Relaxed structures: Ba2TiPbO6

In Ba2TiPbO6, every Ti atom was replaced by Zr or Sn. Each began in the structure of Ba2TiPbO6, and the atoms and the lattice relaxed within its symmetry.

Ba2TiPbO6 (P4/mmm), unstable to distortion according to a learned potential, relaxed in PBEsol (Quantum ESPRESSO):
{"group": "P4/mmm", "cell": {"a": 4.144, "c": 8.231}, "sites": [["Ba", "2h", 0.5, 0.5, 0.2359], ["O", "2e", 0, 0.5, 0.5], ["O", "2f", 0, 0.5, 0], ["O", "2g", 0, 0, 0.2312], ["Pb", "1b", 0, 0, 0.5], ["Ti", "1a", 0, 0, 0]]}
